Crystal record: Ba2SrTi3O9 (Cmmm)

The starting structure is that of BaTiO3 (Pm-3m), with 1/3 of the Ba replaced by Sr in one ordered arrangement.

Structure relaxed by PBE in a DFT program. Also run on that structure: the hybrid HSE03. Relaxed separately: the machine-learned potential MACE-MPA-0+D3(BJ).

Computing times, on virtual CPUs of a shared Intel Xeon (Granite Rapids) server
Method | k-points | One run
PBE | 5×5×6 | 36 s on 1 CPU
r2SCAN | 5×5×6 | 1.9 min on 1 CPU
HSE03 | 3×3×4 | 4.2 min on 2 CPUs
MACE-MPA-0+D3(BJ) | n/a | under 1 s on 1 CPU
One run is the wall time to compute the 15-atom cell from scratch, at fixed geometry with those k-points, plus any analysis of its bands, orbitals and charges, which differs between methods.

A machine-learned potential finds that this structure, once disturbed, distorts and gains at least 8 meV per atom.

The crystal is orthorhombic (Cmmm). Its primitive cell in POSCAR format:
Ba2SrTi3O9
1.0
-8.4644 2.8247 0
8.4644 2.8247 0
0 0 -3.9913
O Ti Sr Ba
9 3 1 2
Direct
0.6635 0.3365 0.5
0.335 0.1716 0
0.8284 0.665 0
0 0 0.5
0.665 0.8284 0
0.1716 0.335 0
0.3365 0.6635 0.5
0 0.5 0
0.5 0 0
0.6649 0.3351 0
0 0 0
0.3351 0.6649 0
0.5 0.5 0.5
0.8331 0.1669 0.5
0.1669 0.8331 0.5

Ti has 6 O at 1.98 to 2.02 Å.

Property | PBE | HSE03 | MACE-MPA-0+D3(BJ)
Band gap (eV) | 1.79 | 2.95 | n/a
Formation energy (eV/atom) | −3.105 | n/a | −3.337
Volume per atom (Å³) | 12.72 | n/a | 12.58
Harmonic-mean electron mass (m_e) | 0.602 | n/a | n/a
Highest TO phonon at Γ (cm⁻¹) | 713 | n/a | 754

In PBE the gap is indirect; the valence edge is mainly O p; the conduction edge is mainly Ti d.

A sample of this composition has been made, with a cell that fits P4mm (Berenov et al., 2016).

At 0 K, PBE finds it unstable, with imaginary vibration at the zone centre (down to 213i cm⁻¹).